Relaxed structures: MgO

Biaxial strain was applied to MgO in the (001) plane. Positive strain is tensile. The atoms and the rest of the lattice relaxed, so that the only stress is the imposed one.

MgO (Pm-3n), -1% biaxial strain in the (001) plane, relaxed in PBE (VASP):
{"group": "P4_2/mmc", "cell": {"a": 5.571, "c": 5.658}, "sites": [["Mg", "2e", 0, 0, 0.25], ["Mg", "4k", 0.2505, 0.5, 0.5], ["O", "2f", 0.5, 0.5, 0.25], ["O", "4j", 0, 0.2491, 0.5]]}

MgO (Pm-3n), -2% biaxial strain in the (001) plane, relaxed in PBE (VASP):
{"group": "P4_2/mmc", "cell": {"a": 5.514, "c": 5.691}, "sites": [["Mg", "2e", 0, 0, 0.25], ["Mg", "4k", 0.2511, 0.5, 0.5], ["O", "2f", 0.5, 0.5, 0.25], ["O", "4j", 0, 0.2482, 0.5]]}

MgO (Pm-3n), -3% biaxial strain in the (001) plane, relaxed in PBE (VASP):
{"group": "P4_2/mmc", "cell": {"a": 5.458, "c": 5.725}, "sites": [["Mg", "2e", 0, 0, 0.25], ["Mg", "4k", 0.2517, 0.5, 0.5], ["O", "2f", 0.5, 0.5, 0.25], ["O", "4j", 0, 0.2472, 0.5]]}

MgO (Pm-3n), -3% biaxial strain in the (001) plane, other dimensions held, relaxed in PBE (VASP):
{"group": "P4_2/mmc", "cell": {"a": 5.458, "c": 5.627}, "sites": [["Mg", "2e", 0, 0, 0.25], ["Mg", "4k", 0.2511, 0.5, 0.5], ["O", "2f", 0.5, 0.5, 0.25], ["O", "4j", 0, 0.2482, 0.5]]}
